Relaxed structures: HfTiSi4

Shear strain was applied to HfTiSi4 between [010] and [100]. The strain is the decrease of the right angle between them, in hundredths of a radian. Indices refer to the conventional cell of the ordered crystal (Amm2). Only the atoms relaxed in the strained cells.

HfTiSi4 (Amm2), +1.2% shear strain between [010] and [100], relaxed in PBE (VASP):
{"group": "C2", "cell": {"a": 3.613, "b": 14.13, "c": 3.617, "beta": 90.69}, "sites": [["Hf", "2b", 0, 0.8939, 0.5], ["Si", "2a", 0, 0.4513, 0], ["Si", "2a", 0, 0.744, 0], ["Si", "2b", 0, 0.244, 0.5], ["Si", "2b", 0, 0.5638, 0.5], ["Ti", "2a", 0, 0.103, 0]]}

HfTiSi4 (Amm2), +2.4% shear strain between [010] and [100], relaxed in PBE (VASP):
{"group": "C2", "cell": {"a": 3.613, "b": 14.13, "c": 3.617, "beta": 91.38}, "sites": [["Hf", "2b", 0, 0.8938, 0.5], ["Si", "2a", 0, 0.4514, 0], ["Si", "2a", 0, 0.744, 0], ["Si", "2b", 0, 0.244, 0.5], ["Si", "2b", 0, 0.5638, 0.5], ["Ti", "2a", 0, 0.103, 0]]}

HfTiSi4 (Amm2), +3.6% shear strain between [010] and [100], relaxed in PBE (VASP):
{"group": "C2", "cell": {"a": 3.613, "b": 14.13, "c": 3.617, "beta": 92.06}, "sites": [["Hf", "2b", 0, 0.8938, 0.5], ["Si", "2a", 0, 0.4514, 0], ["Si", "2a", 0, 0.744, 0], ["Si", "2b", 0, 0.244, 0.5], ["Si", "2b", 0, 0.5638, 0.5], ["Ti", "2a", 0, 0.103, 0]]}
